Monoclinic Ba2Ag2Bi2SeS5 from first principles

Ba2Ag2Bi2SeS5 was modelled from BaAgBiSe3 (P21/m) by replacing 83.3% of the Se by S in an ordered pattern.

How was it computed?
Our DFT code relaxed the cell in HSE06, with our DFT code's soft PAW datasets, plane waves to 420 eV, Gaussian smearing of 0.02 eV, and energies, forces and stresses corrected to twice the k-points along each axis by r2SCAN's change. A copy was also relaxed with r2SCAN (our DFT code).

Computing times, on virtual CPUs of a shared AMD EPYC server
Method | k-points | One run
HSE06 (our DFT code) | 2×4×2 | 3 min on 1 CPU
r2SCAN (our DFT code) | 3×6×3 | 2.1 min on 1 CPU
MS2 (VASP) | 3×6×3 | not given
SCAN+rVV10 (VASP) | 3×6×3 | not given
One run is the wall time to compute the 12-atom cell from scratch, at fixed geometry with those k-points, plus any analysis of its bands, orbitals and charges, which differs between methods. Semilocal runs correct the energies, forces and stresses of HSE06 (our DFT code) for a coarse k-mesh, and a single run's time leaves them out.

Spin-orbit coupling is left out of the properties listed below, though the crystal holds Bi. The formation energy's elemental references include the S8 molecule. The HSE06 k-mesh is coarse, which can put its gap about 0.05 eV off.

Where are the atoms?
data_Ba2Ag2Bi2SeS5
_symmetry_space_group_name_H-M 'Pm'
_symmetry_Int_Tables_number 6
_cell_length_a 8.585
_cell_length_b 4.191
_cell_length_c 9.253
_cell_angle_alpha 90
_cell_angle_beta 104.92
_cell_angle_gamma 90
loop_
_atom_site_label
_atom_site_fract_x
_atom_site_fract_y
_atom_site_fract_z
Se1 0.1035 0.5 0.382
S1 0.8911 0 0.6235
S2 0.5581 0.5 0.3479
S3 0.4458 0 0.652
S4 0.7645 0.5 0.981
S5 0.2357 0 0.0172
Ag1 0.091 0.5 0.0895
Ag2 0.9086 0 0.9068
Ba1 0.2057 0.5 0.7541
Ba2 0.7891 0 0.2452
Bi1 0.6772 0.5 0.6538
Bi2 0.3296 0 0.3471

What is known of its stability?
At 0 K, HSE06 finds no imaginary vibration at the zone centre. Its HSE06 energy of mixing from BaAgBiSe3 and BaAgBiS3 in the P21/m structure is +3 meV/atom.

What does the calculation predict?
Property | Method and value
Band gap (eV) | HSE06 gives 1.92, r2SCAN gives 1.46
Formation energy (eV/atom) | HSE06 gives −0.979, r2SCAN gives −1.054
Volume per atom (Å³) | HSE06 gives 26.81, r2SCAN gives 26.84

In HSE06 the gap is nearly direct. Local-orbital LDA in the program PySCF disagrees on the band gap, giving 0.76 eV.